Relaxed structures: Hf2FeIr2CuGa2

One point defect at a time was put into Hf2FeIr2CuGa2: Fe vacancy; Ga-on-Cu antisite; Ir vacancy (site 1 of 2). The perfect cell has 32 atoms. Its lattice was held, and the atoms relaxed.

Hf2FeIr2CuGa2 (P-4m2), spin-polarized, relaxed in r2SCAN:
{"group": "P-4m2", "cell": {"a": 4.396, "c": 6.229}, "sites": [["Cu", "1c", 0.5, 0.5, 0.5], ["Fe", "1a", 0, 0, 0], ["Ga", "2g", 0, 0.5, 0.7557], ["Hf", "2g", 0, 0.5, 0.2466], ["Ir", "1b", 0.5, 0.5, 0], ["Ir", "1d", 0, 0, 0.5]]}

A neutral Fe vacancy in Hf2FeIr2CuGa2 (P-4m2), 32-atom cell, spin-polarized, relaxed in r2SCAN:
{"group": "I-4m2", "cell": {"a": 8.792, "c": 12.459}, "sites": [["Cu", "8h", 0.2462, 0.2538, 0.25], ["Fe", "2b", 0, 0, 0.5], ["Fe", "4f", 0, 0.5, 0.0011], ["Ga", "8i", 0, 0.2506, 0.8768], ["Ga", "8i", 0, 0.2513, 0.3769], ["Hf", "8i", 0, 0.2407, 0.1187], ["Hf", "8i", 0, 0.2493, 0.6243], ["Ir", "2c", 0, 0.5, 0.25], ["Ir", "2d", 0, 0.5, 0.75], ["Ir", "4e", 0, 0, 0.2514], ["Ir", "8g", 0.2475, 0.2475, 0.5]]}

A neutral Fe vacancy in Hf2FeIr2CuGa2 (P-4m2), 32-atom cell, spin-polarized, relaxed in PBEsol:
{"group": "I-4m2", "cell": {"a": 8.65, "c": 12.587}, "sites": [["Cu", "8h", 0.2459, 0.2541, 0.25], ["Fe", "2b", 0, 0, 0.5], ["Fe", "4f", 0, 0.5, 0.0002], ["Ga", "8i", 0, 0.2483, 0.8774], ["Ga", "8i", 0, 0.2494, 0.3767], ["Hf", "8i", 0, 0.2427, 0.1182], ["Hf", "8i", 0, 0.2492, 0.6243], ["Ir", "2c", 0, 0.5, 0.25], ["Ir", "2d", 0, 0.5, 0.75], ["Ir", "4e", 0, 0, 0.2508], ["Ir", "8g", 0.2471, 0.2471, 0.5]]}

A neutral Ga-on-Cu antisite in Hf2FeIr2CuGa2 (P-4m2), 32-atom cell, spin-polarized, relaxed in r2SCAN:
{"group": "I-4m2", "cell": {"a": 8.792, "c": 12.459}, "sites": [["Cu", "2d", 0, 0.5, 0.75], ["Cu", "4e", 0, 0, 0.2487], ["Fe", "8g", 0.2497, 0.2497, 0], ["Ga", "2c", 0, 0.5, 0.25], ["Ga", "8i", 0, 0.2448, 0.1193], ["Ga", "8i", 0, 0.2507, 0.6225], ["Hf", "8i", 0, 0.2464, 0.378], ["Hf", "8i", 0, 0.251, 0.876], ["Ir", "2a", 0, 0, 0], ["Ir", "2b", 0, 0, 0.5], ["Ir", "4f", 0, 0.5, 0.0012], ["Ir", "8h", 0.2491, 0.2509, 0.25]]}

A neutral Ga-on-Cu antisite in Hf2FeIr2CuGa2 (P-4m2), 32-atom cell, spin-polarized, relaxed in PBEsol:
{"group": "I-4m2", "cell": {"a": 8.65, "c": 12.587}, "sites": [["Cu", "2d", 0, 0.5, 0.75], ["Cu", "4e", 0, 0, 0.248], ["Fe", "8g", 0.2498, 0.2498, 0.5], ["Ga", "2c", 0, 0.5, 0.25], ["Ga", "8i", 0, 0.2447, 0.1203], ["Ga", "8i", 0, 0.2507, 0.6232], ["Hf", "8i", 0, 0.2463, 0.3778], ["Hf", "8i", 0, 0.2516, 0.8768], ["Ir", "2a", 0, 0, 0], ["Ir", "2b", 0, 0, 0.5], ["Ir", "4f", 0, 0.5, 0.0023], ["Ir", "8h", 0.2497, 0.2503, 0.25]]}

A neutral Ir vacancy (site 1 of 2) in Hf2FeIr2CuGa2 (P-4m2), 32-atom cell, spin-polarized, relaxed in r2SCAN:
{"group": "I-4m2", "cell": {"a": 8.792, "c": 12.459}, "sites": [["Cu", "2c", 0, 0.5, 0.25], ["Cu", "2d", 0, 0.5, 0.75], ["Cu", "4e", 0, 0, 0.252], ["Fe", "8g", 0.2468, 0.2468, 0.5], ["Ga", "8i", 0, 0.2465, 0.12], ["Ga", "8i", 0, 0.2513, 0.6224], ["Hf", "8i", 0, 0.2381, 0.8845], ["Hf", "8i", 0, 0.2505, 0.3757], ["Ir", "2b", 0, 0, 0.5], ["Ir", "4f", 0, 0.5, 0.5016], ["Ir", "8h", 0.2459, 0.2541, 0.75]]}

A neutral Ir vacancy (site 1 of 2) in Hf2FeIr2CuGa2 (P-4m2), 32-atom cell, spin-polarized, relaxed in PBEsol:
{"group": "I-4m2", "cell": {"a": 8.65, "c": 12.587}, "sites": [["Cu", "2c", 0, 0.5, 0.25], ["Cu", "2d", 0, 0.5, 0.75], ["Cu", "4e", 0, 0, 0.2476], ["Fe", "8g", 0.2454, 0.2454, 0.5], ["Ga", "8i", 0, 0.2462, 0.1216], ["Ga", "8i", 0, 0.2519, 0.6233], ["Hf", "8i", 0, 0.2368, 0.8878], ["Hf", "8i", 0, 0.2484, 0.3744], ["Ir", "2b", 0, 0, 0.5], ["Ir", "4f", 0, 0.5, 0.0016], ["Ir", "8h", 0.2446, 0.2554, 0.75]]}
